Relaxed structures from a DFT study of interstitial Mo in As2Se3 (P21/c)

They can include metastable forms and reference structures, such as a clean host or a free molecule. Learned potentials proposed many of the starting structures, and made any amorphous part.

A periodic cell (As24MoSe36, charge +5, net moment 1 μB), relaxed in r2SCAN+rVV10 with forces of up to 0.11 eV/Å left:
61
Lattice="0 9.9959 0 0.1042 0 12.0943 12.9675 0 0.0064" pbc="T T T"
As 8.197 6.743 0.13
As 12.525 6.812 0.119
Mo 2.285 9.942 0.111
As 3.606 7.203 0.195
Se 8.839 8.802 1.191
Se 0.207 8.868 1.347
Se 6.155 1.928 1.411
Se 1.961 2.107 1.392
Se 10.58 1.947 1.462
Se 4.065 9.315 1.512
Se 2.358 5.923 1.826
Se 6.546 5.945 1.777
Se 11.054 5.919 1.835
As 10.346 7.983 2.871
As 1.713 7.87 3.086
As 4.814 2.988 3.203
As 9.189 2.957 3.17
As 6.682 7.806 3.21
As 0.22 2.963 3.272
Se 12.863 0.777 4.223
Se 4.251 0.883 4.226
Se 8.622 0.882 4.238
Se 8.84 6.854 4.526
Se 4.861 7.041 4.567
Se 0.279 6.899 4.715
Se 10.907 3.725 4.773
Se 1.922 3.801 4.776
Se 6.396 3.779 4.846
As 2.595 1.754 5.818
As 11.359 1.65 5.934
As 7.084 1.76 5.922
As 1.743 8.207 6.228
As 10.244 8.217 6.224
As 6.071 8.388 6.234
Se 10.874 6.136 7.23
Se 2.565 6.157 7.186
Se 4.048 2.978 7.398
Se 6.431 6.252 7.366
Se 8.488 2.982 7.519
Se 12.77 2.95 7.493
Se 0.174 9.011 7.9
Se 8.77 9.035 7.939
Se 4.49 9.214 7.852
As 4.224 6.984 8.721
As 12.493 6.886 8.864
As 8.19 6.94 8.987
As 2.518 2.141 9.05
As 7.114 1.917 9.221
As 11.419 1.898 9.201
Se 6.405 4.002 10.248
Se 2.11 4.213 10.185
Se 11.006 3.982 10.303
Se 2.244 8.093 10.523
Se 11.179 7.962 10.631
Se 4.13 1.165 10.711
Se 6.866 7.998 10.705
Se 8.692 1.164 10.888
Se 0.101 1.191 10.994
As 4.876 3.186 11.931
As 0.569 3.386 11.87
As 9.328 3.191 11.955

A periodic cell (As24MoSe36, charge +1, net moment 1 μB), relaxed in r2SCAN+rVV10 with forces of up to 0.12 eV/Å left:
61
Lattice="0 9.9959 0 0.1042 0 12.0943 12.9675 0 0.0064" pbc="T T T"
Mo 2.164 9.989 0.005
As 3.78 6.497 0.149
As 12.465 6.669 0.166
As 7.987 6.775 0.17
Se 4.263 8.807 0.969
Se 8.703 8.807 1.197
Se 0.272 8.824 1.314
Se 2.126 2.148 1.403
Se 6.24 2.091 1.43
Se 10.607 1.97 1.485
Se 6.317 6.079 1.838
Se 2.342 5.797 1.93
Se 10.975 5.946 1.911
As 10.269 8.067 2.874
As 5.807 8.2 2.878
As 1.825 7.952 2.978
As 0.459 2.907 3.18
As 9.224 3.026 3.203
As 4.882 3.077 3.196
Se 12.919 0.778 4.177
Se 4.307 0.946 4.183
Se 8.601 0.921 4.205
Se 0.323 7.006 4.627
Se 8.874 7.029 4.569
Se 4.556 7.091 4.628
Se 1.989 3.765 4.843
Se 6.483 3.855 4.846
Se 10.842 3.749 4.862
As 2.732 1.734 5.866
As 11.414 1.662 5.898
As 7.092 1.804 5.909
As 10.303 8.189 6.203
As 1.7 8.251 6.237
As 5.983 8.327 6.214
Se 6.562 6.24 7.247
Se 10.914 6.137 7.263
Se 2.438 6.22 7.26
Se 12.845 2.895 7.483
Se 4.106 2.981 7.476
Se 8.522 2.967 7.541
Se 0.125 9.042 7.92
Se 8.795 9.074 7.908
Se 4.476 9.207 7.934
As 12.515 6.912 8.914
As 8.175 6.967 8.908
As 3.969 7.076 8.922
As 2.607 2.031 9.126
As 11.595 1.786 9.235
As 7.124 1.929 9.233
Se 6.415 4.048 10.199
Se 2.091 4.187 10.175
Se 11.087 3.91 10.272
Se 6.788 8.021 10.623
Se 2.306 7.834 10.701
Se 11.159 7.903 10.681
Se 4.161 1.16 10.79
Se 8.688 1.191 10.911
Se 0.17 1.177 11.137
As 9.413 3.22 11.938
As 4.928 3.319 11.944
As 0.654 3.487 11.956

A periodic cell (As24MoSe36), relaxed in r2SCAN+rVV10 with forces of up to 0.19 eV/Å left:
61
Lattice="0 9.9959 0 0.1042 0 12.0943 12.9675 0 0.0064" pbc="T T T"
As 12.949 5.961 0.147
As 8.058 6.754 0.071
As 3.795 6.864 0.07
Mo 11.357 7.728 0.75
Se 8.873 8.882 1.075
Se 4.415 8.889 1.164
Se 0.05 9.204 1.403
Se 10.461 1.95 1.496
Se 1.992 2.08 1.479
Se 6.192 2.111 1.459
Se 11.351 5.467 1.822
Se 6.587 6 1.821
Se 2.116 6.061 1.765
As 5.994 8.11 2.843
As 1.81 8.14 2.895
As 10.284 8.441 2.964
As 0.466 2.977 3.17
As 9.11 3.03 3.222
As 4.779 3.11 3.181
Se 8.44 0.949 4.242
Se 4.23 0.985 4.185
Se 12.889 0.869 4.256
Se 9.021 6.946 4.421
Se 0.32 7.094 4.51
Se 4.602 7.069 4.522
Se 1.983 3.844 4.845
Se 6.338 3.92 4.842
Se 10.709 3.786 4.876
As 11.351 1.733 5.928
As 2.691 1.812 5.897
As 6.962 1.873 5.924
As 10.31 8.161 6.128
As 6.054 8.235 6.151
As 1.655 8.262 6.2
Se 2.314 6.201 7.216
Se 6.602 6.166 7.205
Se 10.939 6.151 7.259
Se 12.744 2.939 7.536
Se 4.073 3.029 7.506
Se 8.428 3.029 7.521
Se 8.71 9.078 7.753
Se 0.091 9.078 7.863
Se 4.523 9.103 7.851
As 3.913 6.986 8.844
As 8.186 6.997 8.849
As 12.432 7.02 8.979
As 2.709 1.93 9.21
As 11.369 1.865 9.246
As 7.012 2.036 9.233
Se 2.013 4.009 10.197
Se 6.43 4.154 10.231
Se 10.884 3.997 10.293
Se 10.859 8.141 10.476
Se 2.494 8.02 10.565
Se 6.774 7.994 10.575
Se 12.966 0.95 10.812
Se 4.294 1.218 10.899
Se 8.541 1.225 10.906
As 0.551 3.021 11.895
As 4.893 3.298 11.923
As 9.278 3.257 11.965

A periodic cell (As24MoSe36), relaxed in r2SCAN+rVV10 with forces of up to 0.17 eV/Å left:
61
Lattice="0 9.9959 0 0.1042 0 12.0943 12.9675 0 0.0064" pbc="T T T"
As 3.811 6.436 0.146
As 8.003 6.745 0.162
As 12.449 6.707 0.18
Mo 2.228 9.846 0.277
Se 4.487 8.816 0.82
Se 8.706 8.749 1.246
Se 12.964 8.932 1.215
Se 10.618 2.011 1.522
Se 2.106 2.124 1.471
Se 6.28 2.059 1.498
Se 10.968 5.893 1.891
Se 6.338 6.038 1.855
Se 2.334 6.087 1.918
As 1.981 8.63 2.449
As 10.295 7.983 2.904
As 5.822 8.166 2.873
As 9.214 3.034 3.24
As 4.907 3.096 3.237
As 0.485 2.998 3.25
Se 12.953 0.841 4.203
Se 8.613 0.911 4.224
Se 4.3 0.973 4.214
Se 8.96 6.929 4.615
Se 4.505 7.13 4.612
Se 12.969 7.021 4.753
Se 2.029 3.834 4.893
Se 6.486 3.833 4.912
Se 10.809 3.768 4.914
As 11.414 1.664 5.914
As 2.744 1.771 5.903
As 7.101 1.753 5.94
As 1.461 8.227 6.11
As 10.552 7.993 6.178
As 5.992 8.287 6.206
Se 6.529 6.223 7.284
Se 2.352 6.283 7.271
Se 12.827 2.882 7.524
Se 4.149 2.981 7.526
Se 10.82 6.003 7.45
Se 8.535 2.907 7.573
Se 8.834 9.047 7.857
Se 4.491 9.236 7.9
Se 12.971 9.019 7.986
As 8.228 6.984 8.874
As 3.928 7.12 8.88
As 12.472 6.89 8.99
As 2.651 2.023 9.176
As 7.162 1.834 9.274
As 11.552 1.806 9.278
Se 6.461 3.961 10.233
Se 2.169 4.163 10.195
Se 10.991 3.936 10.283
Se 6.808 7.987 10.633
Se 2.345 7.841 10.746
Se 11.066 7.878 10.716
Se 4.162 1.12 10.898
Se 8.726 1.128 10.968
Se 0.19 1.241 11.093
As 4.968 3.246 11.986
As 9.364 3.201 11.97
As 0.722 3.441 11.983

A periodic cell (As24MoSe36, net moment 2 μB), relaxed in r2SCAN+rVV10 with forces of up to 0.16 eV/Å left:
61
Lattice="0 9.9959 0 0.1042 0 12.0943 12.9675 0 0.0064" pbc="T T T"
As 0.041 5.917 0.15
As 8.045 6.747 0.109
As 3.779 6.877 0.067
Mo 11.285 7.701 0.779
Se 8.853 8.886 1.101
Se 4.401 8.891 1.178
Se 0.215 9.142 1.253
Se 10.482 1.944 1.494
Se 2.017 2.055 1.488
Se 6.198 2.108 1.459
Se 2.065 6.061 1.729
Se 11.41 5.464 1.826
Se 6.56 5.968 1.839
As 5.974 8.087 2.845
As 1.678 8.204 2.902
As 10.308 8.511 2.993
As 0.491 2.966 3.164
As 9.117 3.021 3.22
As 4.785 3.11 3.179
Se 12.868 0.873 4.235
Se 4.244 0.989 4.195
Se 8.444 0.949 4.259
Se 9.046 6.99 4.426
Se 0.256 7.09 4.527
Se 4.567 7.056 4.519
Se 1.995 3.836 4.844
Se 6.341 3.934 4.834
Se 10.697 3.801 4.877
As 11.363 1.748 5.925
As 2.692 1.801 5.898
As 6.964 1.895 5.928
As 6.034 8.226 6.143
As 10.304 8.196 6.144
As 1.642 8.252 6.19
Se 2.308 6.193 7.215
Se 6.602 6.168 7.211
Se 10.933 6.176 7.257
Se 12.756 2.95 7.536
Se 4.073 3.018 7.506
Se 8.43 3.05 7.524
Se 4.513 9.099 7.846
Se 8.674 9.09 7.754
Se 0.107 9.077 7.862
As 3.904 6.983 8.846
As 8.196 7.003 8.851
As 12.427 7.027 8.984
As 2.717 1.906 9.206
As 11.374 1.875 9.241
As 7.015 2.054 9.231
Se 2.034 3.982 10.207
Se 6.421 4.162 10.239
Se 10.895 4.01 10.287
Se 10.847 8.137 10.446
Se 2.484 8.031 10.561
Se 6.795 7.995 10.606
Se 12.961 0.929 10.8
Se 4.307 1.205 10.896
Se 8.555 1.244 10.901
As 0.578 2.986 11.902
As 4.887 3.288 11.927
As 9.298 3.255 11.966

A periodic cell (As24MoSe36, charge -1, net moment 1 μB), relaxed in r2SCAN+rVV10 with forces of up to 0.17 eV/Å left:
61
Lattice="0 9.9959 0 0.1042 0 12.0943 12.9675 0 0.0064" pbc="T T T"
As 3.761 6.769 0.109
As 8.031 6.779 0.113
As 12.298 6.754 0.088
Se 4.334 8.82 1.168
Se 8.679 8.793 1.231
Se 12.96 8.791 1.167
Se 6.306 1.922 1.483
Se 1.912 1.953 1.452
Se 10.638 2.027 1.495
Se 6.386 5.885 1.728
Se 2.202 5.908 1.805
Se 10.832 5.859 1.8
As 1.596 8.027 2.796
As 5.901 7.971 2.825
As 10.15 7.898 2.962
As 4.893 2.941 3.19
As 0.552 3.075 3.154
As 9.278 3.153 3.177
Se 4.268 0.85 4.244
Se 12.839 1.012 4.211
Se 8.814 1.028 4.287
Se 8.569 6.806 4.409
Se 0.199 7.023 4.55
Se 4.488 7.005 4.57
Se 10.874 4.096 4.712
Se 2.156 3.804 4.817
Se 6.405 3.766 4.848
As 2.733 1.751 5.91
As 11.374 2.031 5.886
As 7.197 1.749 5.955
As 1.604 8.204 6.141
As 10.734 9.143 6.146
As 5.871 8.275 6.154
Mo 9.116 7.382 6.772
Se 2.216 6.165 7.229
Se 6.736 6.164 7.169
Se 10.958 5.899 7.343
Se 4.165 2.953 7.505
Se 12.934 3.012 7.538
Se 8.44 3.144 7.538
Se 12.902 9.026 7.806
Se 9.155 9.647 7.839
Se 4.419 9.051 7.904
As 3.81 6.926 8.892
As 12.486 6.907 8.925
As 8.263 6.559 9.013
As 2.772 1.942 9.236
As 11.423 2.075 9.212
As 7.125 2.019 9.273
Se 2.218 4.051 10.264
Se 6.464 4.079 10.346
Se 10.847 4.165 10.311
Se 6.908 7.994 10.501
Se 2.43 7.958 10.585
Se 11.032 7.979 10.554
Se 4.34 1.089 10.868
Se 8.712 1.215 10.91
Se 12.939 1.172 10.872
As 0.649 3.197 11.945
As 4.964 3.108 11.994
As 9.361 3.26 11.998

A periodic cell (As24MoSe36, charge -2, net moment 2 μB), relaxed in r2SCAN+rVV10 with forces of up to 0.10 eV/Å left:
61
Lattice="0 9.9959 0 0.1042 0 12.0943 12.9675 0 0.0064" pbc="T T T"
As 3.506 7.005 0.006
As 8.153 6.681 0.181
As 12.439 6.801 0.257
Se 8.757 8.72 1.25
Se 4.458 8.86 1.212
Se 1.971 2.044 1.445
Se 12.794 8.876 1.374
Se 6.254 2.009 1.459
Se 10.621 1.961 1.501
Se 6.524 5.848 1.832
Se 10.899 5.86 1.947
Se 2.184 6.061 1.898
As 5.979 7.952 2.857
As 1.54 8.132 2.943
As 10.332 7.965 2.966
As 0.579 3.139 3.122
As 4.86 3.029 3.18
As 9.2 2.98 3.197
Se 4.188 0.917 4.152
Se 8.648 0.863 4.226
Se 12.977 1.038 4.188
Se 4.527 7.02 4.616
Se 8.925 7.009 4.71
Se 0.282 7.11 4.722
Se 2.139 3.9 4.784
Se 6.436 3.742 4.871
Se 10.725 3.842 4.859
As 7.086 1.673 5.907
As 2.677 1.773 5.857
As 11.478 1.835 5.933
As 5.977 8.179 6.231
As 1.524 8.703 6.194
As 10.454 8.266 6.274
Se 2.707 5.787 7.187
Se 6.832 6.139 7.17
Se 11.069 6.173 7.274
Se 4.246 2.722 7.495
Se 8.483 2.894 7.512
Se 12.808 3.155 7.524
Se 12.963 9.509 7.809
Se 8.889 9.066 7.976
Se 4.524 8.814 8.076
Mo 1.717 7.668 8.502
As 4.026 6.539 8.947
As 8.329 6.91 8.902
As 12.619 6.379 9.118
As 2.784 1.867 9.227
As 11.426 2.048 9.221
As 7.114 1.855 9.26
Se 2.217 4.038 10.192
Se 6.588 4.007 10.22
Se 10.793 4.098 10.36
Se 11.205 7.792 10.599
Se 6.87 7.855 10.637
Se 8.681 1.062 10.923
Se 4.362 1.157 10.917
Se 12.946 1.2 10.893
Se 2.128 8.493 10.905
As 0.709 3.247 11.911
As 5.005 3.245 11.914
As 9.279 3.123 11.991

A periodic cell (As24MoSe36, charge -1, net moment 1 μB), relaxed in r2SCAN+rVV10 with forces of up to 0.20 eV/Å left:
61
Lattice="0 9.9959 0 0.1042 0 12.0943 12.9675 0 0.0064" pbc="T T T"
As 12.942 5.958 0.131
As 8.056 6.75 0.101
As 3.768 6.855 0.096
Mo 11.31 7.687 0.731
Se 8.884 8.865 1.124
Se 4.4 8.887 1.175
Se 0.175 9.17 1.323
Se 10.482 1.922 1.495
Se 2.01 2.104 1.487
Se 6.197 2.116 1.461
Se 11.274 5.393 1.732
Se 2.115 6.029 1.776
Se 6.558 5.961 1.824
As 5.986 8.081 2.832
As 1.723 8.164 2.874
As 10.402 8.482 2.965
As 0.478 2.993 3.17
As 9.139 3.014 3.221
As 4.793 3.117 3.19
Se 12.872 0.884 4.238
Se 4.241 0.987 4.188
Se 8.476 0.937 4.264
Se 9.044 6.993 4.415
Se 0.274 7.059 4.503
Se 4.585 7.054 4.518
Se 6.36 3.926 4.842
Se 1.998 3.845 4.854
Se 10.71 3.801 4.881
As 2.69 1.801 5.892
As 11.382 1.754 5.943
As 6.983 1.879 5.927
As 6.038 8.222 6.144
As 10.294 8.189 6.12
As 1.631 8.244 6.16
Se 2.306 6.208 7.226
Se 6.582 6.171 7.219
Se 10.927 6.182 7.256
Se 4.072 3.011 7.508
Se 8.436 3.039 7.53
Se 12.767 2.96 7.555
Se 8.672 9.093 7.745
Se 0.112 9.095 7.838
Se 4.498 9.107 7.842
As 3.896 7.001 8.864
As 8.176 7.018 8.86
As 12.402 7.063 8.986
As 2.706 1.913 9.211
As 11.379 1.864 9.247
As 7.029 2.03 9.244
Se 2.022 3.998 10.204
Se 6.439 4.153 10.237
Se 10.896 3.998 10.294
Se 10.818 8.161 10.443
Se 2.47 8.028 10.588
Se 6.766 7.992 10.596
Se 12.959 0.941 10.822
Se 4.298 1.219 10.899
Se 8.552 1.225 10.912
As 0.557 3.028 11.904
As 4.896 3.3 11.923
As 9.312 3.268 11.982

A periodic cell (As24MoSe36, charge +1, net moment 1 μB), relaxed in r2SCAN+rVV10 with forces of up to 0.14 eV/Å left:
61
Lattice="0 9.9959 0 0.1042 0 12.0943 12.9675 0 0.0064" pbc="T T T"
As 3.807 6.882 0.047
As 8.014 6.732 0.066
As 0.001 5.931 0.179
Mo 11.352 7.786 0.805
Se 8.857 8.865 1.059
Se 4.392 8.902 1.166
Se 0.159 9.186 1.328
Se 10.476 1.983 1.486
Se 2.01 2.051 1.476
Se 6.203 2.109 1.454
Se 2.1 6.062 1.735
Se 6.558 5.99 1.826
Se 11.402 5.553 1.881
As 5.962 8.107 2.84
As 1.785 8.131 2.947
As 10.217 8.476 2.991
As 0.485 2.961 3.162
As 9.105 3.042 3.215
As 4.785 3.104 3.172
Se 12.893 0.856 4.229
Se 4.242 0.982 4.187
Se 8.425 0.963 4.23
Se 9.025 6.958 4.439
Se 0.31 7.083 4.543
Se 4.56 7.063 4.513
Se 1.985 3.829 4.842
Se 6.336 3.931 4.833
Se 10.71 3.787 4.87
As 11.339 1.724 5.904
As 2.703 1.801 5.899
As 6.957 1.89 5.923
As 6.023 8.241 6.143
As 10.322 8.176 6.158
As 1.657 8.258 6.241
Se 2.317 6.182 7.217
Se 6.601 6.171 7.192
Se 10.928 6.148 7.273
Se 12.739 2.92 7.513
Se 4.083 3.034 7.499
Se 8.432 3.043 7.514
Se 8.7 9.08 7.757
Se 0.082 9.053 7.899
Se 4.513 9.096 7.853
As 3.919 6.968 8.841
As 8.175 6.994 8.843
As 12.444 6.978 8.99
As 2.725 1.93 9.2
As 11.363 1.877 9.238
As 7.007 2.053 9.22
Se 2.036 4.006 10.197
Se 6.429 4.166 10.228
Se 10.887 4.012 10.279
Se 10.875 8.109 10.506
Se 2.493 8.019 10.55
Se 6.769 8.005 10.583
Se 12.972 0.953 10.795
Se 4.308 1.215 10.889
Se 8.545 1.24 10.894
As 0.584 2.998 11.892
As 4.899 3.292 11.921
As 9.273 3.258 11.948

A periodic cell (As48MoSe72, charge +2, net moment 2 μB), relaxed in r2SCAN+rVV10:
121
Lattice="0.1042 9.9959 12.0943 -0.1042 9.9959 -12.0943 -12.9675 9.9959 -0.0064" pbc="T T T"
Se -2.49 12.005 -10.641
Se -6.48 15.903 -10.24
As -11.394 18.007 -9.247
As -3.89 13.014 -8.914
Se -4.47 10.897 -7.907
Se -0.162 10.877 -7.94
Se -12.791 17.002 -7.51
Se -8.469 17.018 -7.52
Se -6.607 13.797 -7.234
Se -2.321 13.78 -7.229
As -5.964 11.749 -6.174
As -1.681 11.697 -6.23
As -10.331 21.73 -6.249
As -2.787 8.238 -5.923
As -11.382 18.238 -5.937
As -7.066 18.255 -5.945
Se -2.143 6.19 -4.864
Se -10.688 16.203 -4.87
Se -2.093 16.168 -4.86
Se -6.502 16.203 -4.844
Se -8.926 12.98 -4.595
Se -4.539 12.961 -4.577
Se -0.278 12.967 -4.621
Se -8.95 22.994 -4.638
Se -4.281 9.09 -4.191
Se -12.911 19.072 -4.219
Se -4.27 19.065 -4.199
Se -8.586 19.162 -4.232
As -9.096 17.035 -3.264
As -4.86 6.973 -3.185
As -0.553 6.964 -3.216
As -4.871 16.953 -3.207
As -0.537 16.954 -3.175
As -10.437 22.048 -2.992
As -1.594 11.915 -2.907
As -10.323 11.975 -2.858
As -5.97 11.965 -2.858
As -5.969 21.919 -2.875
Se -2.268 4.085 -1.858
Se -10.938 14.091 -1.871
Se -6.557 14.085 -1.869
Se -10.954 24.148 -1.911
Se -2.094 13.984 -1.821
Se -6.259 7.982 -1.457
Se -10.75 17.875 -1.47
Se -1.963 17.943 -1.456
Se -6.265 17.996 -1.492
Se -1.885 8.013 -1.446
Se -8.894 21.164 -1.296
Se -0.119 1.177 -1.188
Se -8.741 11.193 -1.198
Se -4.389 11.17 -1.2
Se -4.419 21.186 -1.185
Se -0.025 11.182 -0.982
As -12.445 13.229 -0.151
As -8.089 13.24 -0.159
As -3.779 3.252 -0.136
As -3.732 13.203 -0.141
As -8.136 23.254 -0.116
As -12.37 23.359 -0.121
Mo -10.806 19.99 -0.005
As -4.865 6.741 0.132
As -0.508 6.73 0.111
As -9.243 16.62 0.11
As -4.912 16.781 0.137
As -9.168 26.748 0.141
As -0.558 16.743 0.154
Se -8.62 18.801 0.977
Se -8.527 8.813 1.184
Se -4.226 8.799 1.181
Se -4.255 18.814 1.196
Se -12.872 28.785 1.188
Se -12.718 18.816 1.285
Se -11.034 12.009 1.443
Se -6.76 21.971 1.442
Se -6.683 12.041 1.452
Se -2.38 11.988 1.487
Se -10.863 22.105 1.459
Se -6.551 15.999 1.816
Se -1.963 5.972 1.869
Se -10.659 15.831 1.899
Se -2.088 15.898 1.865
Se -10.675 25.887 1.86
As -6.956 8.032 2.846
As -2.676 8.066 2.871
As -2.676 18.019 2.855
As -7.051 18.068 2.902
As -11.175 17.931 2.981
As -12.46 13.005 3.155
As -8.107 13.031 3.171
As -3.774 13.029 3.202
As -8.093 23.02 3.212
As -12.516 22.946 3.253
Se -0.059 10.822 4.227
Se -8.692 10.906 4.155
Se -4.377 10.918 4.195
Se -8.702 20.907 4.209
Se -4.035 7.002 4.581
Se -12.662 16.985 4.627
Se -8.368 17.016 4.616
Se -4.107 17.022 4.574
Se -10.903 13.793 4.839
Se -2.144 13.78 4.84
Se -6.552 13.816 4.856
Se -10.925 23.776 4.86
As -1.579 11.728 5.942
As -5.904 11.764 5.9
As -10.231 21.741 5.927
As -2.637 8.225 6.191
As -11.282 18.249 6.238
As -6.966 18.286 6.226
Se -10.606 16.19 7.245
Se -6.326 16.203 7.225
Se -4.506 12.987 7.509
Se -0.176 12.965 7.516
Se -12.816 19.078 7.928
Se -8.484 19.106 7.936
As -9.049 16.978 8.93
As -1.585 11.955 9.244
Se -6.577 14.016 10.221
Se -10.475 17.973 10.642

A periodic cell (As48MoSe72), relaxed in r2SCAN+rVV10:
121
Lattice="0.1042 9.9959 12.0943 -0.1042 9.9959 -12.0943 -12.9675 9.9959 -0.0064" pbc="T T T"
Se -12.897 19.138 -10.725
Se -2.56 12.047 -10.603
Se -6.502 15.855 -10.261
As -11.199 18.003 -9.183
As -3.954 13.039 -8.854
Se -0.162 10.91 -7.906
Se -4.567 10.931 -7.849
Se -12.759 17.056 -7.577
Se -8.436 16.971 -7.523
Se -6.74 13.829 -7.22
Se -2.345 13.791 -7.203
As -1.686 11.724 -6.189
As -10.334 21.715 -6.187
As -6.066 11.792 -6.146
As -2.701 8.179 -5.933
As -11.378 18.214 -5.921
As -7.011 18.187 -5.922
Se -2.072 6.108 -4.92
Se -10.703 16.145 -4.911
Se -6.383 16.135 -4.87
Se -2.073 16.188 -4.785
Se -0.283 12.901 -4.57
Se -8.971 12.981 -4.581
Se -4.613 12.974 -4.565
Se -8.948 22.935 -4.575
Se -4.338 19.077 -4.298
Se -4.244 9.022 -4.221
Se -12.899 18.999 -4.2
Se -8.534 19.034 -4.205
As -4.834 6.908 -3.222
As -0.514 6.868 -3.225
As -9.135 16.91 -3.227
As -4.821 16.977 -3.215
As -0.579 17.073 -3.073
As -1.694 11.829 -2.885
As -10.32 21.844 -2.869
As -6.045 21.966 -2.868
As -10.355 11.957 -2.849
As -6.006 11.956 -2.839
Se -10.937 14.081 -1.87
Se -2.3 4.072 -1.848
Se -2.156 13.937 -1.793
Se -6.553 14.075 -1.822
Se -11.018 23.905 -1.84
Se -2.132 18.254 -1.593
Se -1.944 7.842 -1.497
Se -6.24 7.919 -1.492
Se -10.547 17.909 -1.491
Se -6.264 17.928 -1.48
Se -0.121 10.873 -1.313
Se -4.452 11.12 -1.194
Se -8.77 11.193 -1.183
Se -8.728 21.107 -1.197
Se -4.492 21.202 -1.18
Se -0.122 1.189 -1.145
As -12.505 22.888 -0.168
As -3.836 3.261 -0.13
As -3.719 13.147 -0.105
As -8.102 13.239 -0.133
As -12.431 13.259 -0.128
As -8.159 23.172 -0.135
As -4.864 6.678 0.115
As -0.522 6.67 0.119
As -0.093 15.892 0.143
As -9.161 16.697 0.126
As -4.848 16.689 0.091
As -9.159 26.752 0.08
Mo -1.564 17.735 0.751
Se -4.095 18.826 1.101
Se -4.191 8.728 1.153
Se -8.537 8.774 1.186
Se -12.853 18.73 1.162
Se -8.515 18.755 1.172
Se -2.41 11.796 1.476
Se -6.727 11.985 1.462
Se -10.981 12.115 1.469
Se -11.027 21.806 1.483
Se -6.735 21.989 1.48
Se -2.034 5.834 1.843
Se -1.717 15.431 1.786
Se -10.856 25.933 1.763
Se -10.671 15.862 1.854
Se -6.287 15.901 1.855
As -2.617 7.956 2.828
As -11.287 17.975 2.846
As -6.946 18.009 2.847
As -6.932 7.975 2.852
As -2.638 18.447 2.964
As -3.764 12.9 3.187
As -12.438 13.042 3.201
As -8.116 13.004 3.193
As -12.488 22.833 3.166
As -8.166 22.988 3.196
Se -4.407 10.822 4.224
Se -8.703 10.886 4.188
Se -8.723 20.877 4.218
Se -0.067 10.755 4.273
Se -3.88 16.969 4.453
Se -4.008 6.937 4.564
Se -12.681 16.949 4.578
Se -8.329 16.985 4.559
Se -2.188 13.691 4.845
Se -6.52 13.778 4.842
Se -10.955 23.737 4.819
Se -10.87 13.787 4.886
As -5.911 11.734 5.92
As -10.255 21.73 5.922
As -1.586 11.658 5.961
As -2.637 8.192 6.166
As -11.29 18.193 6.176
As -6.92 18.197 6.17
Se -10.664 16.149 7.25
Se -6.307 16.133 7.205
Se -0.205 12.934 7.537
Se -4.509 12.967 7.513
Se -12.778 19.106 7.881
Se -8.447 19.055 7.873
As -9.053 16.938 8.865
As -1.6 11.937 9.281
Se -6.562 14.072 10.238
Se -10.451 17.964 10.598
